Crystal record: NaLiTe (P4/nmm)

This crystal was derived from KLiTe (P4/nmm) by replacing K by Na.

The geometry is from PBEsol (GPAW, 500 eV cutoff) under symmetry constraints. Single-point runs followed with the hybrid HSE06 (VASP) and SCAN (VASP). Values from the machine-learned potential MACE-MPA-0+D3(BJ) follow a separate relaxation.

Computing times, on virtual CPUs of a shared server
Method | k-points | One run
PBEsol (GPAW) | 5×5×3 | 49 s on 1 CPU
SCAN (VASP) | 5×5×3 | not given
HSE06 (VASP) | 3×3×2 | not given
MACE-MPA-0+D3(BJ) | n/a | under 1 s on 1 CPU
One run is the wall time to compute the 6-atom cell from scratch, at fixed geometry with those k-points, plus any analysis of its bands, orbitals and charges, which differs between methods.

Spin-orbit coupling is left out of the properties listed below, though the crystal holds Te.

The crystal is tetragonal (P4/nmm). Its primitive cell in extended XYZ format, in Å:
6
Lattice="4.4899 0 0 0 4.4899 0 0 0 7.305" pbc="T T T"
Li 2.245 2.245 0
Li 0 0 0
Na 2.245 0 4.786
Na 0 2.245 2.519
Te 2.245 0 1.657
Te 0 2.245 5.648

Property | Method and value
Band gap (eV) | PBEsol gives 2.29, HSE06 gives 3.16, SCAN gives 2.90
Formation energy (eV/atom) | PBEsol gives −0.981, MACE-MPA-0+D3(BJ) gives −1.038
Volume per atom (Å³) | PBEsol gives 24.54, MACE-MPA-0+D3(BJ) gives 23.41
Bulk modulus (GPa) | MACE-MPA-0+D3(BJ) gives 26

In PBEsol the gap is direct; the valence edge is mainly Te p; the conduction edge is mainly Te s and Na s.

At 0 K, MACE-MPA-0+D3(BJ) finds no imaginary vibration in a supercell of 24 atoms.